Relaxed structures: Ti

Films of Ti with (001) faces were cut to different thicknesses. Each has the bulk's composition, and bare surfaces. The in-plane lattice was held at the bulk's, and all atoms relaxed.

The (001) surface of Ti (Fm-3m), 4.1 Å film, relaxed in PBEsol (Quantum ESPRESSO):
2
Lattice="2.8682 0 0 0 2.8682 0 0 0 15.027" pbc="T T F"
Ti 1.434 1.434 6.628
Ti 0 0 8.398

The (001) surface of Ti (Fm-3m), 8.1 Å film, relaxed in PBEsol (Quantum ESPRESSO):
4
Lattice="2.8682 0 0 0 2.8682 0 0 0 19.0809" pbc="T T F"
Ti 1.434 1.434 6.5
Ti 0 0 8.33
Ti 1.434 1.434 10.751
Ti 0 0 12.581

The (001) surface of Ti (Fm-3m), 12.2 Å film, relaxed in PBEsol (Quantum ESPRESSO):
6
Lattice="2.8682 0 0 0 2.8682 0 0 0 23.1348" pbc="T T F"
Ti 1.434 1.434 6.61
Ti 0 0 8.474
Ti 1.434 1.434 10.548
Ti 0 0 12.587
Ti 1.434 1.434 14.661
Ti 0 0 16.525

The (001) surface of Ti (Fm-3m), 16.2 Å film, relaxed in PBEsol (Quantum ESPRESSO):
8
Lattice="2.8682 0 0 0 2.8682 0 0 0 27.1887" pbc="T T F"
Ti 1.434 1.434 6.602
Ti 0 0 8.462
Ti 1.434 1.434 10.555
Ti 0 0 12.589
Ti 1.434 1.434 14.6
Ti 0 0 16.634
Ti 1.434 1.434 18.726
Ti 0 0 20.586
